Relaxed structures: ZrSiO4

In ZrSiO4, one Si atom in 6 was replaced by Li, As or Se. All runs used one cell of 36 atoms, in which the atoms and the lattice relaxed.

Li substituting for Si in ZrSiO4 (I41/amd), 1 in 6, spin-polarized, relaxed in r2SCAN (VASP):
{"group": "I-4m2", "cell": {"a": 6.634, "c": 18.235}, "sites": [["Li", "2c", 0, 0.5, 0.25], ["O", "8i", 0, 0.1842, 0.1094], ["O", "8i", 0, 0.1851, 0.7722], ["O", "8i", 0, 0.1852, 0.4427], ["O", "8i", 0, 0.3092, 0.3176], ["O", "8i", 0, 0.3139, 0.9761], ["O", "8i", 0, 0.3166, 0.6418], ["Si", "2b", 0, 0, 0.5], ["Si", "4e", 0, 0, 0.1693], ["Si", "4f", 0, 0.5, 0.5824], ["Zr", "2a", 0, 0, 0], ["Zr", "2d", 0, 0.5, 0.75], ["Zr", "4e", 0, 0, 0.3384], ["Zr", "4f", 0, 0.5, 0.084]]}

Li substituting for Si in ZrSiO4 (I41/amd), 1 in 6, spin-polarized, relaxed in PBEsol (Quantum ESPRESSO):
{"group": "I-4m2", "cell": {"a": 6.631, "c": 18.12}, "sites": [["Li", "2b", 0, 0, 0.5], ["O", "8i", 0, 0.1834, 0.8931], ["O", "8i", 0, 0.186, 0.2264], ["O", "8i", 0, 0.1912, 0.5691], ["O", "8i", 0, 0.3141, 0.692], ["O", "8i", 0, 0.3151, 0.0223], ["O", "8i", 0, 0.3167, 0.3573], ["Si", "2d", 0, 0.5, 0.75], ["Si", "4e", 0, 0, 0.1673], ["Si", "4f", 0, 0.5, 0.0819], ["Zr", "2a", 0, 0, 0], ["Zr", "2c", 0, 0.5, 0.25], ["Zr", "4e", 0, 0, 0.3347], ["Zr", "4f", 0, 0.5, 0.5857]]}

As substituting for Si in ZrSiO4 (I41/amd), 1 in 6, spin-polarized, relaxed in r2SCAN (VASP):
{"group": "I-4m2", "cell": {"a": 6.651, "c": 18.253}, "sites": [["As", "2c", 0, 0.5, 0.25], ["O", "8i", 0, 0.183, 0.1063], ["O", "8i", 0, 0.1831, 0.7736], ["O", "8i", 0, 0.1841, 0.4422], ["O", "8i", 0, 0.3092, 0.3196], ["O", "8i", 0, 0.3163, 0.9755], ["O", "8i", 0, 0.3166, 0.6429], ["Si", "2b", 0, 0, 0.5], ["Si", "4e", 0, 0, 0.1663], ["Si", "4f", 0, 0.5, 0.584], ["Zr", "2a", 0, 0, 0], ["Zr", "2d", 0, 0.5, 0.75], ["Zr", "4e", 0, 0, 0.3366], ["Zr", "4f", 0, 0.5, 0.0795]]}

As substituting for Si in ZrSiO4 (I41/amd), 1 in 6, spin-polarized, relaxed in PBEsol (Quantum ESPRESSO) (doubtful):
{"group": "I-4m2", "cell": {"a": 6.648, "c": 18.212}, "sites": [["As", "2c", 0, 0.5, 0.25], ["O", "8i", 0, 0.1834, 0.1056], ["O", "8i", 0, 0.1836, 0.7731], ["O", "8i", 0, 0.1845, 0.4417], ["O", "8i", 0, 0.3075, 0.3202], ["O", "8i", 0, 0.3161, 0.9762], ["O", "8i", 0, 0.3163, 0.6434], ["Si", "2b", 0, 0, 0.5], ["Si", "4e", 0, 0, 0.1664], ["Si", "4f", 0, 0.5, 0.584], ["Zr", "2a", 0, 0, 0], ["Zr", "2d", 0, 0.5, 0.75], ["Zr", "4e", 0, 0, 0.3371], ["Zr", "4f", 0, 0.5, 0.0794]]}

Se substituting for Si in ZrSiO4 (I41/amd), 1 in 6, relaxed in r2SCAN (VASP):
36
Lattice="-0.0519 6.6285 -0.0757 6.6285 -0.0519 0.0757 3.1845 3.3922 -9.0865" pbc="T T T"
Si 6.461 6.686 -9.076
O 7.639 3.251 -8.674
O 5.219 3.411 -8.602
O 5.245 6.65 -7.997
O 7.678 6.742 -7.997
Zr 3.147 6.734 -7.638
Si 6.469 3.32 -7.546
O 2.748 4.707 -7.44
O 3.197 8.925 -7.195
O 6.478 4.533 -6.45
O 6.468 8.742 -6.514
Se 3.504 3.648 -6.059
Zr 6.498 6.642 -6.059
O 4.389 6.622 -5.668
O 1.97 6.664 -5.679
O 2.152 3.392 -4.999
O 4.563 2.891 -4.678
Si 3.176 6.613 -4.572
Zr 6.59 3.291 -4.48
O 6.506 5.388 -4.121
O 6.598 7.822 -4.121
O 3.267 5.362 -3.516
O 3.108 7.783 -3.444
Zr 3.321 3.246 -2.974
Si 6.543 6.604 -3.042
O 1.2 3.377 -2.674
O 5.397 3.38 -2.499
O 1.115 6.595 -2.017
O 5.307 6.639 -1.983
Zr 3.2 6.58 -1.554
Si 6.644 3.344 -1.478
O 3.215 4.495 -1.091
O 3.311 2.058 -1.049
O 6.681 2.096 -0.457
O 6.625 4.529 -0.358
Zr 6.547 0.021 0.018

Se substituting for Si in ZrSiO4 (I41/amd), 1 in 6, relaxed in PBEsol (Quantum ESPRESSO):
36
Lattice="-0.0555 6.6213 -0.0752 6.6213 -0.0555 0.0752 3.1794 3.3863 -9.06" pbc="T T T"
Si 6.452 6.675 -9.049
O 7.63 3.243 -8.658
O 5.208 3.406 -8.59
O 5.236 6.638 -7.961
O 7.669 6.73 -7.96
Zr 3.142 6.726 -7.614
Si 6.457 3.31 -7.525
O 2.738 4.703 -7.422
O 3.186 8.913 -7.189
O 6.457 8.724 -6.484
O 6.46 4.522 -6.418
Se 3.502 3.645 -6.041
Zr 6.488 6.631 -6.041
O 4.379 6.603 -5.665
O 1.959 6.655 -5.673
O 2.148 3.384 -4.969
O 4.56 2.881 -4.66
Si 3.167 6.6 -4.558
Zr 6.582 3.285 -4.469
O 6.495 5.379 -4.122
O 6.587 7.812 -4.122
O 3.262 5.351 -3.492
O 3.099 7.773 -3.425
Zr 3.315 3.241 -2.967
Si 6.532 6.595 -3.033
O 1.201 3.373 -2.678
O 5.389 3.378 -2.504
O 1.112 6.587 -2
O 5.295 6.631 -1.966
Si 6.638 3.339 -1.474
Zr 3.192 6.571 -1.549
O 3.309 2.052 -1.057
O 3.209 4.49 -1.098
O 6.677 2.09 -0.444
O 6.616 4.523 -0.345
Zr 6.54 0.017 0.019
